Relaxed structures from a DFT study of SiGe (F-43m) with Sb on 0.926% of the Ge sites (2.2×10²⁰ cm⁻³); ordered alloy, periodic array of neutral dopants, at the undoped r2SCAN lattice

They can include metastable forms, forms that only their symmetry keeps from distorting, and reference structures, such as a clean host or a free molecule. Many lattices were held, and may come from another functional.

A doped cell (107 Ge, 1 Sb and 108 Si atoms), relaxed in r2SCAN on the undoped crystal's lattice:
216
Lattice="16.6404 0 0 0 16.6404 0 0 0 16.6404" pbc="T T T"
Sb 0 0 0
Ge 5.557 0 0
Ge 11.083 0 0
Ge 8.32 2.774 0
Ge 13.835 2.805 0.015
Ge 0 5.557 0
Ge 11.084 5.556 0.002
Ge 2.774 8.32 0
Ge 8.32 8.32 0
Ge 13.867 8.32 0
Ge 0 11.083 0
Ge 5.556 11.084 0.002
Ge 2.805 13.835 0.015
Ge 8.32 13.867 0
Si 6.937 1.389 1.389
Si 12.467 1.386 1.386
Si 4.178 4.178 1.394
Si 9.704 4.162 1.387
Si 15.254 4.174 1.386
Si 1.389 6.937 1.389
Si 6.938 6.938 1.389
Si 12.478 6.936 1.387
Si 4.162 9.704 1.387
Si 9.703 9.703 1.389
Si 15.251 9.703 1.389
Si 1.386 12.467 1.386
Si 6.936 12.478 1.387
Si 12.463 12.463 1.394
Si 4.174 15.254 1.386
Si 9.703 15.251 1.389
Si 1.486 1.486 1.486
Si 15.155 15.155 1.486
Ge 8.32 0 2.774
Ge 13.835 0.015 2.805
Ge 5.552 2.776 2.776
Ge 11.089 2.778 2.778
Ge 16.626 2.805 2.805
Ge 8.32 5.549 2.775
Ge 2.776 5.552 2.776
Ge 13.863 5.551 2.778
Ge 0 8.32 2.774
Ge 5.549 8.32 2.775
Ge 11.091 8.32 2.775
Ge 2.778 11.089 2.778
Ge 8.32 11.091 2.775
Ge 13.864 11.088 2.776
Ge 0.015 13.835 2.805
Ge 5.551 13.863 2.778
Ge 11.088 13.864 2.776
Ge 2.805 16.626 2.805
Si 4.178 1.394 4.178
Si 9.704 1.387 4.162
Si 15.254 1.386 4.174
Si 1.394 4.178 4.178
Si 6.937 4.163 4.163
Si 12.479 4.161 4.161
Si 4.163 6.937 4.163
Si 9.706 6.934 4.162
Si 15.253 6.936 4.162
Si 1.387 9.704 4.162
Si 6.934 9.706 4.162
Si 12.477 9.704 4.163
Si 4.161 12.479 4.161
Si 9.704 12.477 4.163
Si 15.247 12.463 4.178
Si 12.463 15.247 4.178
Si 1.386 15.254 4.174
Si 6.936 15.253 4.162
Ge 8.32 2.775 5.549
Ge 5.547 5.547 5.547
Ge 11.093 5.547 5.547
Ge 2.775 8.32 5.549
Ge 8.32 8.32 5.55
Ge 13.865 8.32 5.549
Ge 5.547 11.093 5.547
Ge 11.093 11.093 5.547
Ge 8.32 13.865 5.549
Ge 0 0 5.557
Ge 11.084 0.002 5.556
Ge 2.776 2.776 5.552
Ge 13.863 2.778 5.551
Ge 16.638 5.556 5.556
Ge 0.002 11.084 5.556
Ge 2.778 13.863 5.551
Ge 13.864 13.864 5.552
Ge 5.556 16.638 5.556
Si 1.389 1.389 6.937
Si 6.938 1.389 6.938
Si 12.478 1.387 6.936
Si 4.163 4.163 6.937
Si 9.706 4.162 6.934
Si 15.253 4.162 6.936
Si 1.389 6.938 6.938
Si 6.934 6.934 6.934
Si 12.478 6.934 6.934
Si 4.162 9.706 6.934
Si 9.707 9.707 6.934
Si 15.252 9.703 6.938
Si 1.387 12.478 6.936
Si 6.934 12.478 6.934
Si 12.477 12.477 6.937
Si 4.162 15.253 6.936
Si 9.703 15.252 6.938
Si 15.251 15.251 6.937
Ge 2.774 0 8.32
Ge 8.32 0 8.32
Ge 13.867 0 8.32
Ge 0 2.774 8.32
Ge 5.549 2.775 8.32
Ge 11.091 2.775 8.32
Ge 2.775 5.549 8.32
Ge 8.32 5.55 8.32
Ge 13.865 5.549 8.32
Ge 0 8.32 8.32
Ge 5.55 8.32 8.32
Ge 11.09 8.32 8.32
Ge 2.775 11.091 8.32
Ge 8.32 11.09 8.32
Ge 13.865 11.091 8.32
Ge 0 13.867 8.32
Ge 5.549 13.865 8.32
Ge 11.091 13.865 8.32
Si 4.162 1.387 9.704
Si 9.703 1.389 9.703
Si 15.251 1.389 9.703
Si 1.387 4.162 9.704
Si 6.934 4.162 9.706
Si 12.477 4.163 9.704
Si 4.162 6.934 9.706
Si 9.707 6.934 9.707
Si 15.252 6.938 9.703
Si 1.389 9.703 9.703
Si 6.934 9.707 9.707
Si 12.478 9.706 9.706
Si 4.163 12.477 9.704
Si 9.706 12.478 9.706
Si 15.253 12.478 9.704
Si 1.389 15.251 9.703
Si 6.938 15.252 9.703
Si 12.478 15.253 9.704
Ge 0 0 11.083
Ge 5.556 0.002 11.084
Ge 2.778 2.778 11.089
Ge 8.32 2.775 11.091
Ge 13.864 2.776 11.088
Ge 5.547 5.547 11.093
Ge 11.093 5.547 11.093
Ge 0.002 5.556 11.084
Ge 2.775 8.32 11.091
Ge 8.32 8.32 11.09
Ge 13.865 8.32 11.091
Ge 5.547 11.093 11.093
Ge 11.093 11.093 11.093
Ge 16.638 11.084 11.084
Ge 2.776 13.864 11.088
Ge 8.32 13.865 11.091
Ge 13.863 13.863 11.089
Ge 11.084 16.638 11.084
Si 1.386 1.386 12.467
Si 6.936 1.387 12.478
Si 12.463 1.394 12.463
Si 4.161 4.161 12.479
Si 9.704 4.163 12.477
Si 15.247 4.178 12.463
Si 1.387 6.936 12.478
Si 6.934 6.934 12.478
Si 12.477 6.937 12.477
Si 4.163 9.704 12.477
Si 9.706 9.706 12.478
Si 15.253 9.704 12.478
Si 1.394 12.463 12.463
Si 6.937 12.477 12.477
Si 12.479 12.479 12.479
Si 4.178 15.247 12.463
Si 9.704 15.253 12.478
Si 15.254 15.254 12.467
Ge 2.805 0.015 13.835
Ge 0.015 2.805 13.835
Ge 16.626 13.835 13.835
Ge 13.835 16.626 13.835
Ge 8.32 0 13.867
Ge 5.551 2.778 13.863
Ge 11.088 2.776 13.864
Ge 8.32 5.549 13.865
Ge 2.778 5.551 13.863
Ge 13.864 5.552 13.864
Ge 0 8.32 13.867
Ge 5.549 8.32 13.865
Ge 11.091 8.32 13.865
Ge 2.776 11.088 13.864
Ge 8.32 11.091 13.865
Ge 13.863 11.089 13.863
Ge 5.552 13.864 13.864
Ge 11.089 13.863 13.863
Si 15.155 1.486 15.155
Si 12.463 4.178 15.247
Si 4.178 12.463 15.247
Si 1.486 15.155 15.155
Si 4.174 1.386 15.254
Si 9.703 1.389 15.251
Si 1.386 4.174 15.254
Si 6.936 4.162 15.253
Si 4.162 6.936 15.253
Si 9.703 6.938 15.252
Si 15.251 6.937 15.251
Si 1.389 9.703 15.251
Si 6.938 9.703 15.252
Si 12.478 9.704 15.253
Si 9.704 12.478 15.253
Si 15.254 12.467 15.254
Si 6.937 15.251 15.251
Si 12.467 15.254 15.254
Ge 2.805 2.805 16.626
Ge 5.556 5.556 16.638
Ge 11.084 11.084 16.638
Ge 13.835 13.835 16.626
